Relaxed structures: H6NC2OCl

In H6NC2OCl, one C atom in 8 (next to 3 H) was replaced by P or As. All runs used one cell of 44 atoms, in which the atoms and the lattice relaxed.

H6NC2OCl (P21/m), relaxed in HSE06+D3 (VASP):
{"group": "P2_1/m", "cell": {"a": 5.803, "b": 6.228, "c": 6.222, "beta": 103.47}, "sites": [["C", "2e", 0.1497, 0.25, 0.0279], ["C", "2e", 0.3238, 0.25, 0.8886], ["Cl", "2e", 0.2353, 0.75, 0.5369], ["H", "2e", 0.0844, 0.25, 0.3302], ["H", "2e", 0.1185, 0.75, 0.2289], ["H", "2e", 0.3877, 0.25, 0.3213], ["H", "2e", 0.4957, 0.75, 0.0112], ["H", "4f", 0.2947, 0.1084, 0.7816], ["N", "2e", 0.2124, 0.25, 0.2411], ["O", "2e", 0.0763, 0.75, 0.061]]}

P substituting for C (next to 3 H) in H6NC2OCl (P21/m), 1 in 8, spin-polarized, relaxed in HSE06+D3 (VASP):
44
Lattice="-4.2623 0 -6.0717 5.855 6.3567 -0.0641 5.855 -6.3567 -0.0641" pbc="T T T"
H 4.601 1.463 -6.117
H -1.254 1.716 -6.053
H -1.181 -1.589 -6.015
C 2.335 -1.589 -5.991
C 2.199 4.768 -5.974
O 2.036 -4.732 -5.715
O 2.036 1.554 -5.715
C 5.496 1.5 -5.5
C -0.359 1.678 -5.436
H 5.538 0.612 -4.862
H -0.393 0.804 -4.779
H 5.462 2.375 -4.843
H -0.317 2.566 -4.798
H 2.02 -4.781 -4.703
N 2.381 -1.589 -4.701
H 2.02 1.603 -4.703
N 2.285 4.768 -4.626
H 1.5 -1.589 -4.172
H 3.282 -1.589 -4.212
H 7.278 -1.589 -4.156
H 3.174 4.768 -4.145
Cl -0.458 -1.589 -3.287
Cl 5.164 -1.589 -3.299
Cl 8.016 1.515 -2.875
Cl 2.161 1.664 -2.811
H 4.186 -4.826 -1.977
H 5.954 -4.743 -2.022
H 4.186 1.648 -1.977
H 5.954 1.564 -2.022
H 2.172 -2.71 -1.7
H 2.172 -0.469 -1.7
N 5.082 -4.781 -1.486
H 5.422 -1.589 -1.482
N 5.082 1.603 -1.486
H 7.801 -2.47 -1.407
H 7.801 -0.708 -1.407
H 5.203 4.768 -1.386
P 2.011 -1.589 -0.843
C 7.811 -1.589 -0.758
O 5.417 -1.589 -0.461
O 5.203 4.768 -0.392
C 5.125 -4.794 -0.194
H 8.712 -1.589 -0.15
C 5.125 1.616 -0.194

P substituting for C (next to 3 H) in H6NC2OCl (P21/m), 1 in 8, spin-polarized, relaxed in rVV10 (our DFT code):
44
Lattice="-4.3192 0 -6.1257 5.8652 6.2261 -0.0167 5.8652 -6.2261 -0.0167" pbc="T T T"
H -1.146 -1.557 -6.076
H 4.489 1.447 -6.08
H -1.376 1.666 -6.063
C 2.347 -1.557 -5.954
C 2.224 4.67 -5.955
O 1.952 -4.652 -5.766
O 1.952 1.538 -5.766
C 5.398 1.481 -5.469
C -0.467 1.632 -5.453
H 5.437 0.596 -4.815
H -0.488 0.744 -4.798
H 5.377 2.369 -4.815
H -0.428 2.517 -4.798
H 1.934 -4.706 -4.74
N 2.394 -1.557 -4.651
H 1.934 1.592 -4.74
N 2.321 4.67 -4.596
H 3.304 -1.557 -4.156
H 1.504 -1.557 -4.116
H 7.318 -1.557 -4.068
H 3.222 4.67 -4.115
Cl -0.48 -1.557 -3.282
Cl 5.187 -1.557 -3.238
Cl 7.964 1.456 -2.847
Cl 2.099 1.657 -2.831
H 4.108 -4.725 -1.976
H 5.895 -4.647 -2.031
H 5.895 1.534 -2.031
H 4.108 1.612 -1.976
H 2.234 -2.688 -1.725
H 2.234 -0.425 -1.725
N 5.017 -4.68 -1.485
N 5.017 1.567 -1.485
H 5.478 -1.557 -1.403
H 7.871 -2.442 -1.335
H 7.871 -0.671 -1.335
H 5.256 4.67 -1.316
P 2.085 -1.557 -0.848
C 7.883 -1.557 -0.678
O 5.466 -1.557 -0.368
O 5.262 4.67 -0.307
C 5.072 -4.7 -0.179
C 5.072 1.587 -0.179
H 8.793 -1.557 -0.071

P substituting for C (next to 3 H) in H6NC2OCl (P21/m), 1 in 8, spin-polarized, relaxed in r2SCAN+D3(BJ) (our DFT code):
44
Lattice="-4.2399 0 -6.0245 5.8785 6.2473 -0.1017 5.8785 -6.2473 -0.1017" pbc="T T T"
H 4.482 -1.562 -6.157
H 4.679 1.44 -6.173
H -1.199 1.683 -6.072
H -1.171 -1.562 -5.959
C 2.239 4.685 -5.95
C 2.37 -1.562 -5.919
O 2.094 -4.655 -5.754
O 2.094 1.531 -5.754
C 5.576 1.48 -5.56
C -0.303 1.644 -5.458
H 5.622 0.598 -4.914
H 5.549 2.357 -4.906
H -0.33 0.767 -4.804
H -0.256 2.525 -4.812
H 2.064 -4.709 -4.738
H 2.064 1.585 -4.738
N 2.424 -1.562 -4.626
N 2.345 4.685 -4.6
H 7.368 -1.562 -4.157
H 1.546 -1.562 -4.092
H 3.331 -1.562 -4.145
H 3.241 4.685 -4.131
Cl 5.241 -1.562 -3.279
Cl -0.428 -1.562 -3.236
Cl 8.043 1.472 -2.952
Cl 2.164 1.652 -2.85
H 5.97 -4.657 -2.108
H 5.97 1.533 -2.108
H 4.2 -4.739 -2.048
H 4.2 1.615 -2.048
H 2.177 -2.682 -1.708
H 2.177 -0.441 -1.708
N 5.101 -4.695 -1.567
N 5.101 1.571 -1.567
H 5.445 -1.562 -1.454
H 7.806 -2.44 -1.39
H 7.806 -0.683 -1.39
H 5.209 4.685 -1.387
P 2.003 -1.562 -0.844
C 7.82 -1.562 -0.738
O 5.424 -1.562 -0.429
O 5.21 4.685 -0.39
C 5.154 -4.711 -0.271
C 5.154 1.588 -0.271

As substituting for C (next to 3 H) in H6NC2OCl (P21/m), 1 in 8, spin-polarized, relaxed in HSE06+D3 (VASP):
44
Lattice="-4.291 0 -6.0751 5.8993 6.3694 -0.0681 5.8993 -6.3694 -0.0681" pbc="T T T"
H 4.638 1.436 -6.122
H -1.261 1.749 -6.054
H -1.095 -1.592 -5.969
C 2.385 -1.592 -5.999
C 2.181 4.777 -5.974
O 2.027 -4.735 -5.717
O 2.027 1.55 -5.717
C 5.533 1.482 -5.506
C -0.366 1.702 -5.438
H 5.586 0.595 -4.869
H -0.409 0.827 -4.781
H 5.491 2.358 -4.85
H -0.313 2.59 -4.801
H 2.013 -4.793 -4.706
N 2.422 -1.592 -4.708
H 2.013 1.608 -4.706
N 2.271 4.777 -4.621
H 1.536 -1.592 -4.186
H 3.32 -1.592 -4.213
H 7.313 -1.592 -4.15
H 3.161 4.777 -4.144
Cl -0.444 -1.592 -3.307
Cl 5.191 -1.592 -3.295
Cl 8.063 1.506 -2.875
Cl 2.163 1.678 -2.807
H 4.209 -4.852 -1.976
H 5.975 -4.75 -2.021
H 5.975 1.565 -2.021
H 4.209 1.668 -1.976
H 2.24 -2.813 -1.785
H 2.24 -0.372 -1.785
N 5.103 -4.796 -1.485
H 5.5 -1.592 -1.49
N 5.103 1.612 -1.485
H 7.885 -2.473 -1.407
H 7.885 -0.711 -1.407
H 5.226 4.777 -1.389
As 2.09 -1.592 -0.892
C 7.893 -1.592 -0.757
O 5.499 -1.592 -0.47
O 5.215 4.777 -0.398
C 5.146 -4.811 -0.192
C 5.146 1.626 -0.192
H 8.794 -1.592 -0.148

As substituting for C (next to 3 H) in H6NC2OCl (P21/m), 1 in 8, spin-polarized, relaxed in rVV10 (our DFT code):
44
Lattice="-4.3357 0 -6.1086 5.9166 6.2423 -0.0371 5.9166 -6.2423 -0.0371" pbc="T T T"
H 4.578 1.428 -6.107
H -1.339 1.693 -6.07
H -1.072 -1.561 -6.006
C 2.388 -1.561 -5.941
C 2.2 4.682 -5.949
O 1.989 -4.667 -5.772
O 1.989 1.546 -5.772
C 5.486 1.471 -5.496
C -0.431 1.65 -5.459
H 5.53 0.588 -4.838
H -0.46 0.759 -4.809
H 5.457 2.362 -4.847
H -0.387 2.533 -4.801
H 1.97 -4.729 -4.749
H 1.97 1.608 -4.749
N 2.422 -1.561 -4.636
N 2.305 4.682 -4.588
H 1.525 -1.561 -4.113
H 3.328 -1.561 -4.135
H 7.361 -1.561 -4.073
H 3.21 4.682 -4.116
Cl -0.483 -1.561 -3.291
Cl 5.226 -1.561 -3.248
Cl 8.042 1.437 -2.864
Cl 2.126 1.684 -2.827
H 5.949 -4.656 -2.054
H 5.949 1.535 -2.054
H 4.165 -4.749 -2
H 4.165 1.628 -2
H 2.28 -2.802 -1.822
H 2.28 -0.32 -1.822
N 5.071 -4.696 -1.509
N 5.071 1.575 -1.509
H 5.545 -1.561 -1.416
H 7.941 -2.446 -1.328
H 7.941 -0.675 -1.328
H 5.258 4.682 -1.329
As 2.141 -1.561 -0.905
C 7.948 -1.561 -0.671
O 5.529 -1.561 -0.382
O 5.256 4.682 -0.323
C 5.125 -4.72 -0.201
C 5.125 1.599 -0.201
H 8.854 -1.561 -0.057

As substituting for C (next to 3 H) in H6NC2OCl (P21/m), 1 in 8, spin-polarized, relaxed in r2SCAN+D3(BJ) (our DFT code):
44
Lattice="-4.2962 0 -6.0529 5.9069 6.2554 -0.0682 5.9069 -6.2554 -0.0682" pbc="T T T"
H 4.51 -1.564 -6.153
H 4.634 1.424 -6.114
H -1.087 -1.564 -5.96
H -1.273 1.703 -6.046
C 2.396 -1.564 -5.914
C 2.209 4.692 -5.94
O 2.022 -4.663 -5.748
O 2.022 1.536 -5.748
C 5.535 1.47 -5.507
C -0.372 1.658 -5.439
H 5.59 0.592 -4.857
H 5.506 2.352 -4.858
H -0.4 0.776 -4.79
H -0.317 2.536 -4.789
H 2.001 -4.722 -4.735
H 2.001 1.594 -4.735
N 2.444 -1.564 -4.62
N 2.323 4.692 -4.587
H 1.561 -1.564 -4.094
H 3.348 -1.564 -4.134
H 7.38 -1.564 -4.104
H 3.22 4.692 -4.123
Cl -0.435 -1.564 -3.255
Cl 5.239 -1.564 -3.235
Cl 8.04 1.463 -2.905
Cl 2.133 1.665 -2.837
H 5.945 -4.668 -2.069
H 5.945 1.54 -2.069
H 4.177 -4.761 -2.007
H 4.177 1.633 -2.007
H 2.257 -2.782 -1.803
H 2.257 -0.346 -1.803
N 5.078 -4.708 -1.526
N 5.078 1.58 -1.526
H 7.887 -2.442 -1.356
H 5.52 -1.564 -1.422
H 7.887 -0.685 -1.356
H 5.237 4.692 -1.349
As 2.103 -1.564 -0.903
C 7.903 -1.564 -0.703
O 5.509 -1.564 -0.397
O 5.236 4.692 -0.355
C 5.136 -4.725 -0.23
C 5.136 1.598 -0.23
